Relaxed structures: WMoSSe3

One point defect at a time was put into a sheet of WMoSSe3: Se vacancy (site 1 of 3); Se vacancy (site 2 of 3). The perfect cell has 36 atoms. Its lattice was held, and the atoms relaxed.

A sheet of WMoSSe3, relaxed in HSE06:
36
Lattice="0 -11.2581 0 9.761 5.629 0 0 0 16.4327" pbc="T T F"
Se 0.813 -6.095 6.539
Se 4.067 -6.095 6.539
Se 7.321 -6.095 6.539
Se 0.813 -0.466 6.539
Se 4.067 -0.466 6.539
Se 7.321 -0.466 6.539
Se 2.44 -8.917 6.574
Se 2.44 -3.288 6.574
Se 5.694 -3.288 6.574
Se 8.948 -3.288 6.574
Se 5.694 2.341 6.574
Se 8.948 2.341 6.574
W 0.813 -7.952 8.232
W 4.067 -7.952 8.232
Mo 2.44 -5.183 8.225
Mo 5.694 -5.183 8.225
Mo 8.948 -5.183 8.225
W 0.813 -2.323 8.232
W 4.067 -2.323 8.232
W 7.321 -2.323 8.232
Mo 2.44 0.446 8.225
Mo 5.694 0.446 8.225
Mo 8.948 0.446 8.225
W 7.321 3.306 8.232
S 0.813 -6.099 9.732
S 4.067 -6.099 9.732
S 7.321 -6.099 9.732
S 0.813 -0.47 9.732
S 4.067 -0.47 9.732
S 7.321 -0.47 9.732
Se 2.44 -8.919 9.9
Se 2.44 -3.289 9.9
Se 5.694 -3.289 9.9
Se 8.948 -3.289 9.9
Se 5.694 2.34 9.9
Se 8.948 2.34 9.9

A sheet of WMoSSe3, relaxed in r2SCAN+D3(BJ)-ATM:
36
Lattice="0 -11.3249 0 9.8175 5.6624 0 0 0 16.4327" pbc="T T F"
Se 0.818 -6.134 6.532
Se 4.091 -6.134 6.532
Se 7.363 -6.134 6.532
Se 0.818 -0.472 6.532
Se 4.091 -0.472 6.532
Se 7.363 -0.472 6.532
Se 2.454 -8.967 6.573
Se 2.454 -3.305 6.573
Se 5.727 -3.305 6.573
Se 8.999 -3.305 6.573
Se 5.727 2.358 6.573
Se 8.999 2.358 6.573
W 0.818 -7.998 8.233
W 4.091 -7.998 8.233
Mo 2.454 -5.216 8.225
Mo 5.727 -5.216 8.225
Mo 8.999 -5.216 8.225
W 0.818 -2.336 8.233
W 4.091 -2.335 8.233
W 7.363 -2.335 8.233
Mo 2.454 0.447 8.225
Mo 5.727 0.447 8.225
Mo 8.999 0.447 8.225
W 7.363 3.327 8.233
S 0.818 -6.138 9.737
S 4.091 -6.138 9.737
S 7.363 -6.138 9.737
S 0.818 -0.476 9.737
S 4.091 -0.476 9.737
S 7.363 -0.476 9.737
Se 2.454 -8.968 9.903
Se 2.454 -3.306 9.903
Se 5.727 -3.306 9.903
Se 8.999 -3.306 9.903
Se 5.727 2.357 9.903
Se 8.999 2.357 9.903

A neutral Se vacancy (site 1 of 3) in a sheet of WMoSSe3, 36-atom cell, relaxed in HSE06:
35
Lattice="0 -11.2581 0 9.761 5.629 0 0 0 16.4327" pbc="T T F"
Se 3.974 -6.094 6.549
Se 7.32 -6.096 6.515
Se 0.813 -0.488 6.527
Se 4.068 -0.467 6.515
Se 7.414 -0.465 6.549
Se 2.387 -8.831 6.59
Se 2.398 -3.369 6.584
Se 5.714 -3.276 6.565
Se 9.001 -3.202 6.59
Se 8.99 2.26 6.584
Se 5.673 2.353 6.565
W 4.041 -7.933 8.24
Mo 5.683 -5.182 8.202
Mo 8.952 -5.175 8.201
W 0.813 -2.356 8.232
W 4.062 -2.334 8.208
W 7.347 -2.304 8.24
Mo 5.705 0.447 8.202
Mo 2.435 0.454 8.201
W 7.326 3.295 8.208
W 0.813 -7.859 8.298
Mo 2.359 -5.235 8.279
Mo 9.028 0.394 8.279
S 4.051 -6.074 9.737
S 7.322 -6.1 9.7
S 0.813 -0.472 9.702
S 4.066 -0.471 9.7
S 7.337 -0.445 9.737
S 0.813 -6.094 9.849
Se 2.419 -8.921 9.907
Se 2.448 -3.314 9.902
Se 5.693 -3.288 9.875
Se 8.968 -3.292 9.907
Se 5.695 2.341 9.875
Se 8.939 2.315 9.902

A neutral Se vacancy (site 1 of 3) in a sheet of WMoSSe3, 36-atom cell, relaxed in PBEsol:
35
Lattice="0 -11.2073 0 9.7175 5.6037 0 0 0 16.4327" pbc="T T F"
Se 3.96 -6.065 6.536
Se 7.288 -6.069 6.501
Se 0.81 -0.487 6.515
Se 4.049 -0.465 6.501
Se 7.377 -0.461 6.536
Se 2.376 -8.793 6.578
Se 2.391 -3.353 6.571
Se 5.69 -3.261 6.555
Se 8.961 -3.189 6.578
Se 5.647 2.343 6.555
Se 8.946 2.251 6.571
W 4.022 -7.898 8.24
Mo 5.66 -5.161 8.203
Mo 8.91 -5.15 8.202
W 0.81 -2.348 8.231
W 4.041 -2.322 8.207
W 7.315 -2.294 8.24
Mo 5.677 0.443 8.203
Mo 2.427 0.454 8.202
W 7.296 3.281 8.207
W 0.81 -7.829 8.297
Mo 2.354 -5.208 8.28
Mo 8.983 0.396 8.28
S 7.29 -6.072 9.711
S 4.037 -6.047 9.747
S 0.81 -0.469 9.71
S 4.047 -0.469 9.711
S 7.3 -0.443 9.747
Se 2.41 -8.883 9.919
S 0.81 -6.065 9.858
Se 2.438 -3.297 9.914
Se 5.666 -3.274 9.886
Se 8.927 -3.279 9.919
Se 5.671 2.329 9.886
Se 8.899 2.306 9.914

A neutral Se vacancy (site 1 of 3) in a sheet of WMoSSe3, 36-atom cell, relaxed in r2SCAN:
35
Lattice="0 -11.3673 0 9.8539 5.6836 0 0 0 16.4327" pbc="T T F"
Se 4.01 -6.156 6.542
Se 7.389 -6.159 6.508
Se 0.821 -0.496 6.521
Se 4.107 -0.475 6.508
Se 7.486 -0.472 6.542
Se 2.408 -8.913 6.592
Se 2.422 -3.399 6.585
Se 5.77 -3.305 6.566
Se 9.089 -3.229 6.592
Se 9.074 2.285 6.585
Se 5.727 2.379 6.566
W 4.077 -8.007 8.24
Mo 5.737 -5.236 8.201
Mo 9.037 -5.227 8.2
W 0.821 -2.377 8.231
W 4.1 -2.354 8.208
W 7.419 -2.323 8.24
Mo 5.759 0.448 8.201
Mo 2.459 0.456 8.2
W 7.396 3.33 8.208
W 0.821 -7.936 8.301
Mo 2.382 -5.288 8.279
Mo 9.115 0.396 8.279
S 7.391 -6.163 9.702
S 4.09 -6.138 9.741
S 0.821 -0.481 9.704
S 4.105 -0.48 9.702
S 7.406 -0.454 9.741
Se 2.444 -9.005 9.91
S 0.821 -6.157 9.854
Se 2.471 -3.341 9.903
Se 5.748 -3.316 9.874
Se 9.052 -3.321 9.91
Se 9.025 2.343 9.903
Se 5.749 2.367 9.874

A neutral Se vacancy (site 1 of 3) in a sheet of WMoSSe3, 36-atom cell, relaxed in r2SCAN+D3(BJ)-ATM:
35
Lattice="0 -11.3249 0 9.8175 5.6624 0 0 0 16.4327" pbc="T T F"
Se 3.995 -6.132 6.541
Se 7.362 -6.136 6.506
Se 0.818 -0.493 6.519
Se 4.092 -0.473 6.506
Se 7.459 -0.47 6.541
Se 2.398 -8.878 6.589
Se 2.412 -3.388 6.582
Se 5.748 -3.293 6.563
Se 9.055 -3.216 6.589
Se 9.041 2.274 6.582
Se 5.706 2.37 6.563
W 4.063 -7.978 8.239
Mo 5.716 -5.215 8.201
Mo 9.004 -5.207 8.2
W 0.818 -2.369 8.231
W 4.085 -2.346 8.207
W 7.391 -2.316 8.239
Mo 5.738 0.447 8.201
Mo 2.45 0.456 8.2
W 7.369 3.316 8.207
W 0.818 -7.904 8.301
Mo 2.372 -5.269 8.28
Mo 9.082 0.394 8.28
S 4.076 -6.115 9.743
S 7.364 -6.14 9.704
S 0.818 -0.478 9.706
S 4.09 -0.477 9.704
S 7.378 -0.453 9.743
Se 2.435 -8.971 9.911
S 0.818 -6.133 9.86
Se 2.462 -3.329 9.905
Se 5.726 -3.305 9.876
Se 9.019 -3.309 9.911
Se 8.992 2.334 9.905
Se 5.728 2.358 9.876

A neutral Se vacancy (site 2 of 3) in a sheet of WMoSSe3, 36-atom cell, relaxed in HSE06:
35
Lattice="0 -11.2581 0 9.761 5.629 0 0 0 16.4327" pbc="T T F"
Se 7.341 -6.083 6.526
Se 5.692 -3.287 6.549
Se 7.301 -0.454 6.526
Se 0.864 -0.385 6.549
Se 4.016 -0.385 6.549
Se 8.95 2.342 6.549
Se 0.866 -6.188 6.554
Se 4.015 -6.188 6.554
Se 2.44 -3.313 6.563
Se 9.049 -3.281 6.591
Se 5.592 2.348 6.591
Mo 2.44 -5.219 8.236
Mo 5.689 -5.196 8.199
Mo 8.98 -5.169 8.228
W 0.825 -2.312 8.207
W 4.056 -2.312 8.207
W 7.333 -2.321 8.205
Mo 8.953 0.433 8.199
Mo 5.662 0.46 8.228
W 7.309 3.308 8.205
W 0.911 -8.002 8.294
W 3.97 -8.002 8.294
Mo 2.44 0.555 8.276
S 0.798 -6.125 9.739
S 4.083 -6.125 9.739
S 7.322 -6.1 9.703
S 0.847 -0.464 9.734
S 4.033 -0.464 9.734
S 7.32 -0.471 9.703
Se 2.44 -3.287 9.875
Se 5.694 -3.288 9.862
Se 8.962 -3.267 9.902
Se 8.948 2.341 9.862
Se 5.68 2.362 9.902
Se 2.44 -8.924 10.032

A neutral Se vacancy (site 2 of 3) in a sheet of WMoSSe3, 36-atom cell, relaxed in PBEsol:
35
Lattice="0 -11.2073 0 9.7175 5.6037 0 0 0 16.4327" pbc="T T F"
Se 0.859 -6.159 6.542
Se 3.999 -6.159 6.542
Se 7.309 -6.055 6.515
Se 5.667 -3.272 6.535
Se 7.267 -0.451 6.515
Se 0.861 -0.387 6.537
Se 3.998 -0.387 6.537
Se 8.91 2.332 6.535
Se 2.429 -3.3 6.554
Se 9.007 -3.265 6.579
Se 5.569 2.339 6.579
Mo 2.429 -5.195 8.238
Mo 5.662 -5.168 8.201
Mo 8.941 -5.144 8.23
W 0.817 -2.303 8.207
W 4.042 -2.303 8.207
W 7.298 -2.314 8.205
Mo 8.914 0.435 8.201
Mo 5.636 0.46 8.23
W 7.278 3.29 8.205
W 0.904 -7.966 8.292
W 3.955 -7.966 8.292
Mo 2.429 0.551 8.276
S 0.792 -6.096 9.748
S 4.067 -6.096 9.748
S 7.289 -6.071 9.711
S 0.843 -0.464 9.744
S 4.016 -0.464 9.744
S 7.287 -0.468 9.711
Se 2.429 -3.272 9.886
Se 5.669 -3.274 9.876
Se 8.92 -3.252 9.914
Se 8.907 2.33 9.876
Se 5.656 2.352 9.914
Se 2.429 -8.884 10.044

A neutral Se vacancy (site 2 of 3) in a sheet of WMoSSe3, 36-atom cell, relaxed in r2SCAN:
35
Lattice="0 -11.3673 0 9.8539 5.6836 0 0 0 16.4327" pbc="T T F"
Se 0.875 -6.254 6.549
Se 4.052 -6.254 6.549
Se 7.409 -6.146 6.519
Se 7.372 -0.462 6.519
Se 0.873 -0.391 6.543
Se 4.054 -0.391 6.543
Se 2.463 -3.341 6.564
Se 5.746 -3.315 6.55
Se 9.137 -3.309 6.594
Se 5.644 2.374 6.594
Se 9.035 2.369 6.55
Mo 2.463 -5.273 8.236
Mo 5.743 -5.249 8.199
Mo 9.065 -5.221 8.228
W 0.832 -2.332 8.207
W 4.095 -2.332 8.207
W 7.402 -2.341 8.206
Mo 9.038 0.435 8.199
Mo 5.716 0.463 8.228
W 7.379 3.343 8.206
W 0.921 -8.078 8.296
W 4.006 -8.078 8.296
Mo 2.463 0.563 8.274
S 0.806 -6.187 9.743
S 4.121 -6.187 9.743
S 7.392 -6.162 9.705
S 0.854 -0.471 9.736
S 4.073 -0.471 9.736
S 7.389 -0.478 9.705
Se 2.463 -3.316 9.875
Se 5.748 -3.316 9.863
Se 9.046 -3.296 9.904
Se 5.735 2.387 9.904
Se 9.033 2.367 9.863
Se 2.463 -9.007 10.037

A neutral Se vacancy (site 2 of 3) in a sheet of WMoSSe3, 36-atom cell, relaxed in r2SCAN+D3(BJ)-ATM:
35
Lattice="0 -11.3249 0 9.8175 5.6624 0 0 0 16.4327" pbc="T T F"
Se 0.872 -6.231 6.547
Se 4.037 -6.231 6.547
Se 7.382 -6.122 6.517
Se 5.725 -3.303 6.547
Se 7.344 -0.46 6.517
Se 0.871 -0.388 6.542
Se 4.038 -0.388 6.542
Se 9.002 2.359 6.547
Se 2.454 -3.329 6.561
Se 9.105 -3.297 6.591
Se 5.622 2.365 6.591
Mo 2.454 -5.251 8.236
Mo 5.722 -5.228 8.199
Mo 9.031 -5.201 8.228
W 0.829 -2.324 8.206
W 4.08 -2.324 8.206
W 7.375 -2.333 8.205
Mo 9.005 0.434 8.199
Mo 5.695 0.461 8.228
W 7.351 3.329 8.205
W 0.92 -8.049 8.296
W 3.989 -8.049 8.296
Mo 2.454 0.563 8.275
S 0.803 -6.163 9.745
S 4.106 -6.163 9.745
S 7.364 -6.139 9.707
S 0.85 -0.469 9.738
S 4.059 -0.469 9.738
S 7.362 -0.476 9.707
Se 2.454 -3.303 9.878
Se 5.727 -3.305 9.865
Se 9.013 -3.284 9.905
Se 5.713 2.378 9.905
Se 9 2.358 9.865
Se 2.454 -8.974 10.042
